Relaxed structures: MgZr2N3

Films of MgZr2N3 with (001) faces were cut to different thicknesses. Each has the bulk's composition, and bare surfaces. Indices refer to the conventional cell of the ordered crystal (Pnma). On the cubic axes of the simpler crystal in which Mg and Zr aren't told apart, (001) is of the type {110}. The in-plane lattice was held at the bulk's, and all atoms relaxed.

The (001) surface of MgZr2N3 (Pnma), 4.8 Å film, relaxed in r2SCAN:
12
Lattice="6.4035 0 0 0 4.5179 0 0 0 16.2173" pbc="T T F"
N 0.808 3.388 6.522
Mg 4.01 1.129 6.574
N 4.01 3.388 6.639
Zr 0.808 1.129 6.666
N 2.409 1.129 8.109
N 5.611 1.129 8.109
Zr 2.409 3.388 8.109
Zr 5.611 3.388 8.109
Mg 0.808 1.129 9.643
Zr 4.01 1.129 9.552
N 0.808 3.388 9.578
N 4.01 3.388 9.696

The (001) surface of MgZr2N3 (Pnma), 4.8 Å film, relaxed in PBEsol:
12
Lattice="6.3681 0 0 0 4.4936 0 0 0 16.2173" pbc="T T F"
N 0.804 3.37 6.53
Mg 3.988 1.123 6.558
N 3.988 3.37 6.637
Zr 0.804 1.123 6.677
N 2.396 1.123 8.109
N 5.58 1.123 8.109
Zr 2.396 3.37 8.109
Zr 5.58 3.37 8.109
Zr 3.988 1.123 9.54
N 0.804 3.37 9.58
Mg 0.804 1.123 9.659
N 3.988 3.37 9.687

The (001) surface of MgZr2N3 (Pnma), 9.5 Å film, relaxed in r2SCAN:
24
Lattice="6.4035 0 0 0 4.5179 0 0 0 20.9831" pbc="T T F"
Mg 4.013 1.129 6.631
N 0.794 3.388 6.553
N 4.022 3.388 6.643
Zr 0.801 1.129 6.66
N 2.38 1.129 8.019
N 5.647 1.129 8.046
Zr 2.417 3.388 7.974
Zr 5.59 3.388 8.019
N 0.846 3.388 9.707
N 4.003 3.388 9.739
Mg 0.762 1.129 9.773
Zr 4.033 1.129 9.751
N 2.401 1.129 11.244
Zr 2.371 3.388 11.232
Mg 5.641 3.388 11.211
N 5.557 1.129 11.276
N 0.756 3.388 12.937
Zr 0.814 1.129 12.964
Zr 3.987 1.129 13.009
N 4.023 3.388 12.964
N 2.381 1.129 14.34
Zr 5.602 3.388 14.323
N 5.61 1.129 14.43
Mg 2.391 3.388 14.352

The (001) surface of MgZr2N3 (Pnma), 9.5 Å film, relaxed in PBEsol:
24
Lattice="6.3681 0 0 0 4.4936 0 0 0 20.9831" pbc="T T F"
Mg 3.988 1.123 6.634
N 0.788 3.37 6.571
Zr 0.797 1.123 6.684
N 3.996 3.37 6.653
N 2.363 1.123 8.044
Zr 2.403 3.37 8.004
Zr 5.557 3.37 8.042
N 5.615 1.123 8.063
Zr 4.003 1.123 9.745
N 0.841 3.37 9.703
N 3.979 3.37 9.735
Mg 0.759 1.123 9.773
N 2.389 1.123 11.248
Zr 2.365 3.37 11.238
Mg 5.609 3.37 11.21
N 5.528 1.123 11.28
Zr 0.811 1.123 12.941
N 0.753 3.37 12.92
N 4.005 3.37 12.939
Zr 3.966 1.123 12.979
N 2.372 1.123 14.33
Mg 2.38 3.37 14.349
Zr 5.571 3.37 14.299
N 5.58 1.123 14.412

The (001) surface of MgZr2N3 (Pnma), 14.3 Å film, relaxed in r2SCAN:
36
Lattice="6.4035 0 0 0 4.5179 0 0 0 25.7489" pbc="T T F"
N 0.793 3.388 6.54
Zr 0.81 1.129 6.64
Mg 4.017 1.129 6.621
N 4.024 3.388 6.629
N 2.381 1.129 8.008
N 5.661 1.129 8.023
Zr 2.421 3.388 7.971
Zr 5.589 3.388 8.017
Mg 0.76 1.129 9.74
Zr 4.02 1.129 9.731
N 0.846 3.388 9.666
N 4.018 3.388 9.712
Zr 2.362 3.388 11.244
Mg 5.634 3.388 11.243
N 2.392 1.129 11.253
N 5.583 1.129 11.273
Zr 0.786 1.129 12.843
Zr 3.988 1.129 12.906
N 0.778 3.388 12.872
N 3.98 3.388 12.877
N 2.382 1.129 14.475
N 5.593 1.129 14.496
Mg 2.432 3.388 14.506
Zr 5.564 3.388 14.505
Zr 0.818 1.129 16.018
Mg 3.962 1.129 16.009
N 0.816 3.388 16.037
N 4.047 3.388 16.082
N 2.459 1.129 17.726
N 5.582 1.129 17.741
Zr 2.388 3.388 17.732
Zr 5.623 3.388 17.778
Mg 0.815 1.129 19.128
Zr 4.011 1.129 19.109
N 0.823 3.388 19.12
N 3.995 3.388 19.209

The (001) surface of MgZr2N3 (Pnma), 14.3 Å film, relaxed in PBEsol:
36
Lattice="6.3681 0 0 0 4.4936 0 0 0 25.7489" pbc="T T F"
Mg 3.991 1.123 6.636
N 0.788 3.37 6.57
Zr 0.802 1.123 6.677
N 3.999 3.37 6.653
N 2.363 1.123 8.045
Zr 2.406 3.37 8.01
N 5.626 1.123 8.055
Zr 5.557 3.37 8.051
Zr 3.995 1.123 9.739
N 0.842 3.37 9.681
N 3.993 3.37 9.726
Mg 0.759 1.123 9.757
N 2.383 1.123 11.266
N 5.552 1.123 11.287
Zr 2.357 3.37 11.259
Mg 5.604 3.37 11.254
Zr 0.785 1.123 12.849
Zr 3.969 1.123 12.9
N 0.78 3.37 12.876
N 3.964 3.37 12.873
N 2.368 1.123 14.462
N 5.567 1.123 14.483
Mg 2.42 3.37 14.495
Zr 5.541 3.37 14.49
Zr 0.81 1.123 16.01
Mg 3.943 1.123 15.992
N 0.809 3.37 16.023
N 4.026 3.37 16.068
N 2.442 1.123 17.694
N 5.547 1.123 17.704
Zr 2.373 3.37 17.698
Zr 5.59 3.37 17.739
Mg 0.807 1.123 19.113
Zr 3.986 1.123 19.072
N 0.815 3.37 19.096
N 3.972 3.37 19.179
